Monoclinic MnPb3Se2Te2 from first principles

This crystal was derived from SnGe3Se2Te2 (Pm; itself made from GeSe by substitution) by replacing Ge by Pb, then replacing Sn by Mn.

Method
The geometry is from r2SCAN (our DFT code, 500 eV cutoff) under symmetry constraints. Values from PBEsol (our DFT code) and the machine-learned potential SevenNet-0 follow a separate relaxation.

Computing times, on virtual CPUs of a shared Intel Xeon (Granite Rapids) server
Method | k-points | One run
r2SCAN (our DFT code) | 8×9×3 | 2.2 min on 16 CPUs
r2SCAN (VASP) | 8×9×3 | not given
PBEsol (our DFT code) | 8×9×3 | 2.4 min on 8 CPUs
SevenNet-0 | n/a | under 1 s on 1 CPU
One run is the wall time to compute the 8-atom cell from scratch, at fixed geometry with those k-points, plus any analysis of its bands, orbitals and charges, which differs between methods.

Spin-orbit coupling is left out of the properties listed below, though the crystal holds Pb and Te. The formation energy's elemental references include antiferromagnetic fcc Mn. Bulk MnPb3Se2Te2 was computed with parallel spins. At its relaxed geometry under PBEsol, the lower of two antiparallel starts ends about 65 meV per magnetic atom lower, so the moment, gap and stability given are not the ground state's.

Properties
Property | Method and value
Band gap (eV) | r2SCAN gives 0.76, PBEsol gives 0.13
Formation energy (eV/atom) | r2SCAN gives −0.576, PBEsol gives −0.300, SevenNet-0 gives −0.392
Spin moment per atom (μB) | r2SCAN gives 0.62, PBEsol gives 0.62
Volume per atom (Å³) | r2SCAN gives 31.63, PBEsol gives 30.06, SevenNet-0 gives 31.80
Bulk modulus (GPa) | SevenNet-0 gives 34
Harmonic-mean electron mass (m_e) | r2SCAN gives 0.214

In r2SCAN the valence edge is mainly Te p, Se p and Pb s.

Stability
At 0 K, SevenNet-0 finds no imaginary vibration in a supercell of 64 atoms.

Structure
The crystal is monoclinic (Pm). Its primitive cell in POSCAR format:
MnPb3Se2Te2
1.0
-4.6374 0 -0.0389
0 4.4608 0
-0.1247 0 -12.2334
Pb Se Mn Te
3 2 1 2
Direct
0.7425 0.5 0.8883
0.2496 0 0.6318
0.804 0.5 0.3544
0.6518 0.5 0.1243
0.221 0 0.3418
0.3726 0 0.1371
0.2236 0 0.9006
0.7349 0.5 0.6217